LiAg3I4 (I-42m)

The starting structure is a calculated one from the Alexandria database (agm003552789).

How was it computed?
Structure relaxed by r2SCAN in our DFT code. Also run on that structure: the hybrid HSE06 (our DFT code) and the hybrid HISS+SOC (our DFT code). Relaxed separately: PBEsol (our DFT code).

Computing times, on virtual CPUs of a shared Intel Xeon server
Method | k-points | One run
r2SCAN (our DFT code) | 5×5×5 | 3.3 min on 2 CPUs
PBEsol (our DFT code) | 5×5×5 | 2.3 min on 1 CPU
TM (VASP) | 5×5×5 | not given
r2SCAN+D3(BJ) (our DFT code) | 5×5×5 | 4.9 min on 1 CPU
HSE06 (our DFT code) | 3×3×3 | 2.6 min on 2 CPUs
HISS+SOC (our DFT code) | 3×3×3 | 10 min on 6 CPUs
One run is the wall time to compute the 8-atom cell from scratch, at fixed geometry with those k-points, plus any analysis of its bands, orbitals and charges, which differs between methods.

The formation energy's elemental references include the I2 molecule. HISS is a doubly range-separated hybrid on PBE, with exact exchange only at middle range.

Where are the atoms?
data_LiAg3I4
_symmetry_space_group_name_H-M 'I-42m'
_symmetry_Int_Tables_number 121
_cell_length_a 6.535
_cell_length_b 6.535
_cell_length_c 13.054
_cell_angle_alpha 90
_cell_angle_beta 90
_cell_angle_gamma 90
loop_
_atom_site_label
_atom_site_fract_x
_atom_site_fract_y
_atom_site_fract_z
Li1 0 0 0
Ag1 0 0 0.5
Ag2 0 0.5 0.25
I1 0.2553 0.2553 0.3774

Li has 4 I at 2.77 Å; Ag has 4 I at 2.85 Å.

What does the calculation predict?
Band gap (eV): r2SCAN gives 2.44, HSE06 gives 3.09, PBEsol gives 1.83, HISS+SOC gives 3.20
Formation energy (eV/atom): r2SCAN gives −0.697, PBEsol gives −0.605
Volume per atom (Å³): r2SCAN gives 34.85, PBEsol gives 33.08
Mean static permittivity: PBEsol gives 6.4
Bulk modulus (GPa): PBEsol gives 26
Harmonic-mean electron mass (m_e): r2SCAN gives 0.257, PBEsol gives 0.216
Harmonic-mean hole mass (m_e): r2SCAN gives 0.61, PBEsol gives 0.51

In r2SCAN the gap is direct; the valence edge is mainly I p and Ag d; the conduction edge is mainly Ag s and I s. The tight-binding model GFN1-xTB disagrees on the harmonic-mean electron mass, giving 0.372 m_e.

What is known of its stability?
At 0 K, r2SCAN finds a vibration that is very soft or unstable, though PBEsol finds no imaginary vibration at the zone centre.